DyFe3B4O12 (R32)

The starting structure is Materials Project mp-1212820.

VASP relaxed the atoms and the lattice in PBE+U, with PBE PAW potentials (B, O, Fe_pv, Dy_3), a 520 eV cutoff, Gaussian smearing of 0.05 eV, U = 5.3 eV on Fe d and 4×4×4 k-points along the computed cell's own vectors. r2SCAN was run once at that geometry, with no U, from the same starting spins. The spins are collinear and spin–orbit coupling is left out, so no moment has an orbital part. An atom's moment is the part within a sphere round it, so the atoms' moments needn't add up to the cell's. In a test, such moments on V to Ni lay typically 0.2 to 0.4 μB from measured ordered moments. In a test, a search of spin orders like the one below ended with antiparallel spins for three in four known antiferromagnets, and with parallel ones for seven in eight ferromagnets.

Computing times, on virtual CPUs of a shared server
Method | k-points | Work | Runs | Total CPU time
PBE+U (VASP) | 4×4×4 | 1 cell of 20 atoms, relaxed | 5 | 38 min
r2SCAN (VASP) | 4×4×4 | 1 cell of 20 atoms, fixed geometry | 1 | 23 min
A total includes any relaxation, mostly from another method's geometry, and further runs for band edges, spin states, other properties or references, whose cells and meshes can differ.

The 4f electrons of Dy are frozen in the core, as in Dy³⁺, so no computed moment includes theirs. By Hund's rules the free ion has 10 μB, from spin and orbit together, and a crystal's field can lower that. The PBE+U formation energy is against the pure elements, each relaxed by the same method but with no U on Fe. It includes the fitted corrections of Wang et al. (2021) that the Materials Project uses: −0.687 eV for each O and −2.256 eV for each Fe. In a test on known compounds, such values lay typically 0.05 eV per atom from measured enthalpies, and over 0.18 in one case of ten. It doesn't show whether the crystal is stable against other compounds.

Property | Method and value
Net spin moment of the 20-atom cell, without the 4f electrons of Dy | PBE+U gives 5.00 μB, r2SCAN gives 5.00 μB
Formation energy | PBE+U gives −2.588 eV/atom
Volume | PBE+U gives 10.23 Å³ per atom

In PBE+U the state given has antiparallel spins that don't cancel, and a gap at the computed k-points. Its spins started with sizes of 5 μB on Fe. The crystal was first relaxed from a start with parallel spins, and one other pattern of signs was then tried at that geometry. That lay 17 meV per atom of Fe below the first state, so it was relaxed in its turn and is the one given. The first had parallel spins, with a net moment of 15.00 μB for this cell. An order that wasn't tried may lie lower. The relaxation kept the symmetry of the atoms and their starting spins. Any distortions of under 0.02 Å were then averaged out.

The crystal is trigonal (R32). Its 20-atom cell in JSON:
{"lattice_angstrom": [[4.8116, 2.778, 2.5516], [-4.8116, 2.778, 2.5516], [0.0, -5.5559, 2.5516]], "species": ["B", "B", "B", "B", "O", "O", "O", "O", "O", "O", "O", "O", "O", "O", "O", "O", "Fe", "Fe", "Fe", "Dy"], "fractional": [[0.5507, 0.0, 0.4493], [0.0, 0.4493, 0.5507], [0.4493, 0.5507, 0.0], [0.0, 0.0, 0.0], [0.5291, 0.1335, 0.2964], [0.1335, 0.2964, 0.5291], [0.8665, 0.4709, 0.7036], [0.2964, 0.5291, 0.1335], [0.7036, 0.8665, 0.4709], [0.4709, 0.7036, 0.8665], [0.1438, 0.0, 0.8562], [0.0, 0.8562, 0.1438], [0.8562, 0.1438, 0.0], [0.407, 0.0, 0.593], [0.0, 0.593, 0.407], [0.593, 0.407, 0.0], [0.9511, 0.5, 0.0489], [0.5, 0.0489, 0.9511], [0.0489, 0.9511, 0.5], [0.5, 0.5, 0.5]]}

Spin moments in μB, without the 4f electrons of Dy, in the same order of atoms:
PBE+U: 0.00 0.00 0.02 0.01 0.08 −0.07 0.08 0.08 −0.07 0.08 0.00 0.00 0.15 0.00 0.00 0.14 4.36 4.36 −4.35 0.01
r2SCAN: 0.00 0.00 0.02 0.01 0.10 −0.10 0.10 0.10 −0.10 0.10 0.01 0.01 0.19 0.00 0.00 0.17 4.20 4.20 −4.19 0.01

The measured lattice constant a is 9.5425 Å at 293 K (Usui et al., 2014), while PBE+U gives 9.623 Å. The measured lattice constant c is 7.5594 Å at 293 K (Usui et al., 2014), while PBE+U gives 7.655 Å.